Tetragonal PtFe4 from first principles

PtFe4 was built from PtCu4 (Immm; itself made from Cu by substitution) by replacing Cu by Fe.

Method
Structure relaxed by PBEsol in a DFT program. Also run on that structure: r2SCAN.

Computing times, on virtual CPUs of a shared Intel Xeon (Granite Rapids) server
Method | k-points | One run
PBEsol | 15×15×15 | 4.2 min on 4 CPUs
r2SCAN | 15×15×15 | 60 s on 12 CPUs
One run is the wall time to compute the 5-atom cell from scratch, at fixed geometry with those k-points, plus any analysis of its bands, orbitals and charges, which differs between methods.

The cell's proportions changed by 41% as it relaxed. The density of states is a broadened average over interpolated bands, and can be 20% or more from the value at the Fermi level itself. The spins were started parallel, and another order may lie lower.

Properties
Property | PBEsol | r2SCAN
Formation energy (eV/atom) | −0.020 | n/a
Spin moment per atom (μB) | 2.19 | 2.36
Volume per atom (Å³) | 12.13 | n/a
Density of states at E_F (states/eV per atom) | 1.08 | 0.66
Highest phonon at Γ (cm⁻¹) | 289 | n/a

It has no band gap in PBEsol, and the states at the Fermi level are mainly Fe d. The machine-learned potential SevenNet-l3i5 has no result, as it relaxes the crystal to another structure.

Stability
At 0 K, PBEsol finds no imaginary vibration at the zone centre.

Structure
The crystal is tetragonal (I4/mmm). Its primitive cell in JSON:
{"lattice_angstrom": [[0.0, -2.8562, 0.0], [2.8562, 0.0, 0.0], [1.4281, -1.4281, 7.4355]], "species": ["Fe", "Fe", "Fe", "Fe", "Pt"], "fractional": [[0.703, 0.703, 0.594], [0.1116, 0.1116, 0.7767], [0.8884, 0.8884, 0.2233], [0.297, 0.297, 0.406], [0.5, 0.5, 0.0]]}